Relaxed structures: YIn3

In YIn3, every In atom was replaced by Tl or Pb. Each began in the structure of YIn3, and the atoms and the lattice relaxed within its symmetry.

YIn3 (Pm-3m), relaxed in PBEsol (VASP):
{"group": "Pm-3m", "cell": {"a": 4.566}, "sites": [["In", "3c", 0, 0.5, 0.5], ["Y", "1a", 0, 0, 0]]}

YIn3 (Pm-3m), relaxed in WC (Quantum ESPRESSO):
{"group": "Pm-3m", "cell": {"a": 4.574}, "sites": [["In", "3c", 0, 0.5, 0.5], ["Y", "1a", 0, 0, 0]]}

YTl3 (Pm-3m), relaxed in WC (Quantum ESPRESSO):
{"group": "Pm-3m", "cell": {"a": 4.683}, "sites": [["Tl", "3c", 0, 0.5, 0.5], ["Y", "1a", 0, 0, 0]]}

YTl3 (Pm-3m), relaxed in PBE (SIESTA):
{"group": "Pm-3m", "cell": {"a": 4.79}, "sites": [["Tl", "3c", 0, 0.5, 0.5], ["Y", "1a", 0, 0, 0]]}

YPb3 (Pm-3m), relaxed in WC (Quantum ESPRESSO):
{"group": "Pm-3m", "cell": {"a": 4.807}, "sites": [["Pb", "3c", 0, 0.5, 0.5], ["Y", "1a", 0, 0, 0]]}

YPb3 (Pm-3m), relaxed in PBE (SIESTA):
{"group": "Pm-3m", "cell": {"a": 4.913}, "sites": [["Pb", "3c", 0, 0.5, 0.5], ["Y", "1a", 0, 0, 0]]}

YTl3 (Pm-3m), held on the lattice of YIn3, relaxed in PBEsol (VASP):
{"group": "Pm-3m", "cell": {"a": 4.566}, "sites": [["Tl", "3c", 0, 0.5, 0.5], ["Y", "1a", 0, 0, 0]]}

YTl3 (Pm-3m), held on the lattice of YIn3, relaxed in WC (Quantum ESPRESSO):
{"group": "Pm-3m", "cell": {"a": 4.574}, "sites": [["Tl", "3c", 0, 0.5, 0.5], ["Y", "1a", 0, 0, 0]]}

YTl3 (Pm-3m), held on the lattice of YIn3, relaxed in r2SCAN (VASP):
{"group": "Pm-3m", "cell": {"a": 4.617}, "sites": [["Tl", "3c", 0, 0.5, 0.5], ["Y", "1a", 0, 0, 0]]}

YTl3 (Pm-3m), held on the lattice of YIn3, relaxed in PBE (SIESTA):
{"group": "Pm-3m", "cell": {"a": 4.654}, "sites": [["Tl", "3c", 0, 0.5, 0.5], ["Y", "1a", 0, 0, 0]]}
